Crystal record: ZnRuP2 (R3m)

This crystal was modelled from CdRuP2 (R3m; itself made from InP by substitution) by replacing Cd by Zn.

Method
GPAW relaxed the cell in PBEsol, with GPAW's PBE PAW data sets, plane waves to 550 eV, Gaussian smearing of 0.1 eV. A copy was also relaxed with the machine-learned potential PET-MAD-S 1.6 and PBE (VASP).

Computing times, on virtual CPUs of a shared server
Method | k-points | One run
PBEsol (GPAW) | 12×12×12 | 2.9 min on 4 CPUs
PBE (VASP) | 12×12×12 | not given
MS2 (VASP) | 12×12×12 | not given
PET-MAD-S 1.6 | n/a | under 1 s on 1 CPU
One run is the wall time to compute the 4-atom cell from scratch, at fixed geometry with those k-points, plus any analysis of its bands, orbitals and charges, which differs between methods.

A machine-learned potential finds that this structure, once disturbed, distorts and gains at least 10 meV per atom. The density of states is a broadened average over interpolated bands, and can be 20% or more from the value at the Fermi level itself. The formation energy's elemental references include orthorhombic P. The Fermi velocity is from interpolated bands, which at times puts it 10 to 20% too low.

Structure
The crystal is trigonal (R3m). Its primitive cell in POSCAR format:
ZnRuP2
1.0
1.8611 3.2235 0
-1.8611 3.2235 0
0 -2.149 6.1391
P Ru Zn
2 1 1
Direct
0.8797 0.8797 0.639
0.3694 0.3694 0.1083
0.0013 0.0013 0.004
0.4995 0.4995 0.4986

Stability
At 0 K, PET-MAD-S 1.6 finds no imaginary vibration in a supercell of 32 atoms.

Properties
Property | PBEsol | PET-MAD-S 1.6 | PBE
Formation energy (eV/atom) | −0.018 | −0.152 | −0.052
Volume per atom (Å³) | 18.41 | 18.70 | 19.16
Bulk modulus (GPa) | n/a | 97 | n/a
Density of states at E_F (states/eV per atom) | 0.70 | n/a | 0.74
Mean Fermi velocity (10⁵ m/s) | 3.9 | n/a | 3.7

It has no band gap in PBEsol, and the states at the Fermi level are mainly Ru d and P p.